Relaxed structures: NiSn

A uniaxial stress strained NiSn along [001]. Positive strain is tensile. The atoms and the rest of the lattice relaxed, so that the only stress is the imposed one.

NiSn (Pnma), relaxed in PBEsol (our DFT code):
{"group": "Pnma", "cell": {"a": 5.898, "b": 3.795, "c": 5.786}, "sites": [["Ni", "4c", 0.0139, 0.25, 0.8214], ["Sn", "4c", 0.1898, 0.25, 0.3938]]}

NiSn (Pnma), relaxed in LDA (CP2K):
{"group": "Pnma", "cell": {"a": 5.761, "b": 3.726, "c": 5.882}, "sites": [["Ni", "4c", 0.0104, 0.25, 0.8165], ["Sn", "4c", 0.1934, 0.25, 0.3998]]}

NiSn (Pnma), -0.75% uniaxial strain along [001], relaxed in PBEsol (our DFT code):
{"group": "Pnma", "cell": {"a": 5.912, "b": 3.804, "c": 5.742}, "sites": [["Ni", "4c", 0.0146, 0.25, 0.823], ["Sn", "4c", 0.1889, 0.25, 0.3923]]}

NiSn (Pnma), -1.5% uniaxial strain along [001], relaxed in PBEsol (our DFT code):
{"group": "Pnma", "cell": {"a": 5.924, "b": 3.815, "c": 5.699}, "sites": [["Ni", "4c", 0.0153, 0.25, 0.8246], ["Sn", "4c", 0.1879, 0.25, 0.3907]]}

NiSn (Pnma), -2.25% uniaxial strain along [001], relaxed in PBEsol (our DFT code):
{"group": "Pnma", "cell": {"a": 5.932, "b": 3.831, "c": 5.656}, "sites": [["Ni", "4c", 0.0162, 0.25, 0.8261], ["Sn", "4c", 0.1869, 0.25, 0.3889]]}

NiSn (Pnma), -2.25% uniaxial strain along [001], relaxed in LDA (CP2K):
{"group": "Pnma", "cell": {"a": 5.836, "b": 3.737, "c": 5.753}, "sites": [["Ni", "4c", 0.012, 0.25, 0.8225], ["Sn", "4c", 0.1902, 0.25, 0.396]]}

NiSn (Pnma), -2.25% uniaxial strain along [001], other dimensions held, relaxed in PBEsol (our DFT code):
{"group": "Pnma", "cell": {"a": 5.898, "b": 3.795, "c": 5.656}, "sites": [["Ni", "4c", 0.0162, 0.25, 0.8261], ["Sn", "4c", 0.1867, 0.25, 0.39]]}
